Relaxed structures: Al5As2Sb3

One point defect at a time was put into Al5As2Sb3: Al vacancy (site 2 of 5); Al vacancy (site 5 of 5). The perfect cell has 70 atoms. Its lattice was held, and the atoms relaxed.

A neutral Al vacancy (site 2 of 5) in Al5As2Sb3 (Cm), 70-atom cell, relaxed in r2SCAN:
69
Lattice="-8.8995 0 -9.015 -6.9948 10.571 0.0023 5.0902 8.4568 -9.0196" pbc="T T T"
Sb -8.264 14.838 -17.548
Al -7.712 12.677 -16.115
Al -7.722 16.945 -15.959
Sb -5.083 12.705 -15.683
Sb -5.055 8.453 -15.637
Al -4.342 14.812 -14.252
Al -4.307 6.309 -14.237
Al -4.311 10.6 -14.24
As -8.868 12.639 -13.94
As -1.9 10.605 -13.81
As -8.893 16.895 -13.791
Al -8.171 6.332 -12.754
Al -8.189 14.772 -12.777
Al -8.174 10.55 -12.748
As -5.752 6.318 -12.207
As 1.183 8.464 -12.212
As -5.752 10.586 -12.21
As -12.72 12.661 -12.208
As -5.746 14.811 -12.203
Al -5.177 4.21 -10.953
Al -5.135 8.453 -11.03
Al -5.184 12.704 -10.968
Al -5.187 16.974 -11.005
Al -12.187 10.562 -10.924
Sb -2.473 8.442 -10.784
Sb -9.564 6.344 -10.478
Sb -9.57 10.572 -10.47
Sb -2.565 12.7 -10.495
Sb -9.56 14.774 -10.48
Sb -2.557 16.914 -10.48
Al -1.95 6.393 -9.13
Al -1.934 10.514 -9.15
Al -8.949 4.227 -9.011
Al -8.955 8.455 -9.012
Al 5.022 8.459 -8.998
Al -8.987 12.679 -8.977
Al -1.967 14.802 -9
Sb 0.642 6.349 -8.596
Sb -6.324 8.456 -8.61
Sb 0.652 10.566 -8.612
Sb -6.376 12.684 -8.577
Sb -6.353 4.199 -8.543
Sb -13.361 10.571 -8.507
Al -5.769 6.346 -7.103
Al 1.222 8.459 -7.1
Al -5.762 10.569 -7.109
Al -5.813 14.803 -7.096
Al -5.824 2.099 -6.953
Sb -3.133 6.359 -6.714
Sb -3.125 10.54 -6.736
Sb -3.187 14.781 -6.656
Sb -3.179 2.097 -6.611
Sb -10.148 8.487 -6.633
Al -2.439 4.24 -5.25
Al -2.425 8.455 -5.256
Al -2.432 12.659 -5.268
Al -9.428 10.575 -5.145
As 0.035 4.225 -4.914
As -6.949 6.394 -4.931
As 0.046 8.444 -4.921
As -6.923 10.58 -4.928
Al -6.277 4.267 -3.767
Al -6.246 8.483 -3.734
Al -6.248 12.682 -3.735
As -3.838 4.243 -3.189
As -3.818 8.459 -3.184
Al -3.264 2.067 -2.003
Al -3.282 6.342 -1.931
Sb -0.648 2.114 -1.465

A neutral Al vacancy (site 2 of 5) in Al5As2Sb3 (Cm), 70-atom cell, relaxed in PBEsol:
69
Lattice="-8.8738 0 -8.9838 -6.9788 10.5499 0.0065 5.0839 8.4399 -8.9968" pbc="T T T"
Sb -8.231 14.819 -17.478
Al -7.69 12.645 -16.069
Al -7.696 16.919 -15.877
Sb -5.037 8.433 -15.578
Sb -5.063 12.674 -15.634
Al -4.27 6.298 -14.177
Al -4.285 10.577 -14.183
Al -4.326 14.781 -14.204
As -8.841 12.624 -13.895
As -1.876 10.513 -13.702
As -8.842 16.937 -13.684
Al -8.138 6.324 -12.713
Al -8.147 10.534 -12.707
Al -8.163 14.761 -12.744
As -5.726 6.306 -12.155
As 1.054 8.445 -12.219
As -5.73 10.565 -12.161
As -12.679 12.631 -12.166
As -5.728 14.792 -12.16
Al -5.068 8.437 -10.99
Al -5.174 16.972 -10.996
Al -5.156 4.196 -10.911
Sb -2.383 8.439 -10.915
Al -12.155 10.538 -10.881
Al -5.165 12.684 -10.933
Sb -2.549 12.664 -10.459
Sb -2.553 16.874 -10.453
Sb -9.532 6.331 -10.441
Sb -9.541 10.56 -10.432
Sb -9.526 14.76 -10.446
Al -1.934 10.448 -9.151
Al -1.946 6.435 -9.143
Al -8.926 4.208 -8.982
Al -8.92 8.442 -8.981
Al 5.014 8.436 -8.969
Al -1.959 14.77 -8.966
Al -8.965 12.666 -8.936
Sb 0.644 6.348 -8.59
Sb -6.29 8.437 -8.592
Sb 0.652 10.543 -8.61
Sb -6.334 4.169 -8.5
Sb -13.323 10.544 -8.467
Sb -6.355 12.662 -8.545
Al -5.752 6.328 -7.081
Al 1.221 8.449 -7.084
Al -5.75 10.543 -7.081
Al -5.803 14.786 -7.073
Al -5.814 2.077 -6.895
Sb -3.115 6.354 -6.719
Sb -3.113 10.513 -6.732
Sb -3.17 2.084 -6.574
Sb -10.117 8.478 -6.604
Sb -3.18 14.762 -6.628
Al -2.426 12.629 -5.26
Al -2.433 4.243 -5.237
Al -2.419 8.437 -5.24
Al -9.412 10.551 -5.085
As 0.035 4.219 -4.894
As -6.931 6.368 -4.911
As 0.049 8.432 -4.905
As -6.911 10.553 -4.899
Al -6.259 4.243 -3.751
Al -6.227 8.456 -3.716
Al -6.229 12.654 -3.72
As -3.827 4.23 -3.173
As -3.804 8.436 -3.168
Al -3.262 2.032 -2.027
Al -3.274 6.325 -1.915
Sb -0.657 2.099 -1.468

A neutral Al vacancy (site 5 of 5) in Al5As2Sb3 (Cm), 70-atom cell, relaxed in r2SCAN:
69
Lattice="-8.8995 0 -9.015 -6.9948 10.571 0.0023 5.0902 8.4568 -9.0196" pbc="T T T"
Sb -8.246 14.841 -17.591
Al -7.673 12.726 -16.116
Al -7.687 16.989 -16.105
Sb -5.062 8.522 -15.666
Sb -5.048 12.879 -15.66
Al -4.347 6.363 -14.268
Al -4.34 10.679 -14.27
As -1.876 10.579 -13.929
As -8.844 12.693 -13.943
As -8.873 16.93 -13.923
Al -8.15 10.571 -12.792
Al -8.168 14.81 -12.753
Al -8.168 6.312 -12.738
Al -1.179 8.464 -12.705
As 1.215 8.47 -12.29
As -5.735 6.33 -12.2
As -5.732 10.598 -12.209
As -12.706 12.675 -12.204
As -5.742 14.864 -12.209
Al -5.161 4.208 -10.958
Al -5.211 8.462 -10.961
Al 1.769 10.496 -11.003
Al -12.163 10.552 -10.985
Al -5.178 12.727 -10.969
Al -5.226 17.01 -10.997
Sb -9.546 10.557 -10.537
Sb -2.56 12.708 -10.483
Sb -9.547 14.759 -10.451
Sb -2.6 16.93 -10.533
Sb -9.545 6.351 -10.44
Sb -2.608 8.443 -10.449
Al 4.951 8.469 -9.063
Al -8.949 4.206 -9.013
Al -1.96 6.317 -9.007
Al -8.968 8.51 -8.987
Al -1.949 10.576 -9.038
Al -8.959 12.607 -8.992
Al -1.966 14.851 -9.034
Sb -6.332 4.19 -8.554
Sb 0.643 6.343 -8.564
Sb -13.435 10.569 -8.628
Sb 0.654 10.588 -8.562
Sb -6.346 12.657 -8.564
Sb -6.352 8.466 -8.548
Al -5.782 2.035 -7.086
Al -5.78 6.325 -7.089
Al 1.212 8.459 -7.093
Al -5.791 14.784 -7.087
Al -5.749 10.564 -7.016
Sb -3.106 10.504 -6.659
Sb -3.158 14.797 -6.659
Sb -3.149 6.147 -6.634
Sb -10.156 8.943 -6.605
Sb -10.155 12.203 -6.606
Al -2.421 12.659 -5.252
Al -2.411 3.964 -5.206
Al -9.405 6.612 -5.214
Al -2.416 8.348 -5.25
As -7.024 10.572 -4.955
As 0.055 4.163 -4.894
As -6.94 6.406 -4.908
As 0.058 8.424 -4.912
Al -6.278 4.249 -3.753
Al -6.233 8.558 -3.779
Al -6.232 12.579 -3.771
As -3.847 4.186 -3.189
As -3.807 8.424 -3.196
Al -3.253 6.319 -1.957
Sb -0.695 2.129 -1.503

A neutral Al vacancy (site 5 of 5) in Al5As2Sb3 (Cm), 70-atom cell, relaxed in PBEsol:
69
Lattice="-8.8738 0 -8.9838 -6.9788 10.5499 0.0065 5.0839 8.4399 -8.9968" pbc="T T T"
Sb -8.214 14.815 -17.536
Al -7.647 12.697 -16.073
Al -7.639 16.953 -16.046
Sb -5.041 8.511 -15.616
Sb -5.029 12.863 -15.61
Al -4.326 6.353 -14.224
Al -4.319 10.667 -14.227
As -1.861 10.557 -13.884
As -8.817 12.665 -13.898
As -8.841 16.898 -13.873
Al -8.14 6.299 -12.694
Al -1.147 8.448 -12.67
Al -8.122 10.551 -12.748
Al -8.141 14.777 -12.713
As 1.273 8.459 -12.359
As -5.712 6.315 -12.159
As -5.708 10.58 -12.167
As -12.679 12.642 -12.163
As -5.721 14.84 -12.167
Al 1.766 10.459 -10.99
Al -5.21 17 -10.985
Al -5.144 4.195 -10.924
Al -5.191 8.446 -10.927
Al -12.126 10.528 -10.94
Al -5.159 12.707 -10.932
Sb -9.514 10.533 -10.489
Sb -2.544 12.686 -10.453
Sb -2.589 16.897 -10.513
Sb -9.513 6.339 -10.399
Sb -2.588 8.424 -10.427
Sb -9.518 14.719 -10.413
Al -8.921 4.191 -8.978
Al -1.953 6.302 -8.981
Al 4.941 8.454 -9.043
Al -1.945 10.554 -9.01
Al -1.957 14.827 -9.006
Al -8.95 8.489 -8.93
Al -8.944 12.579 -8.931
Sb 0.651 6.337 -8.556
Sb -13.396 10.546 -8.589
Sb 0.659 10.561 -8.55
Sb -6.306 4.175 -8.523
Sb -6.33 8.456 -8.519
Sb -6.328 12.628 -8.532
Al -5.742 2.028 -7.052
Al -5.764 6.315 -7.067
Al 1.211 8.443 -7.074
Al -5.778 14.761 -7.07
Al -5.746 10.545 -6.972
Sb -3.139 6.124 -6.611
Sb -3.105 10.477 -6.635
Sb -3.15 14.768 -6.636
Sb -10.111 8.95 -6.54
Sb -10.109 12.145 -6.532
Al -2.403 3.945 -5.189
Al -9.38 6.609 -5.192
Al -2.409 8.324 -5.233
Al -2.415 12.629 -5.235
As -7.105 10.552 -4.952
As 0.058 4.155 -4.878
As -6.92 6.399 -4.886
As 0.059 8.407 -4.892
Al -6.224 8.558 -3.779
Al -6.224 12.54 -3.773
Al -6.26 4.242 -3.744
As -3.836 4.177 -3.175
As -3.803 8.411 -3.186
Al -3.245 6.307 -1.952
Sb -0.695 2.127 -1.511
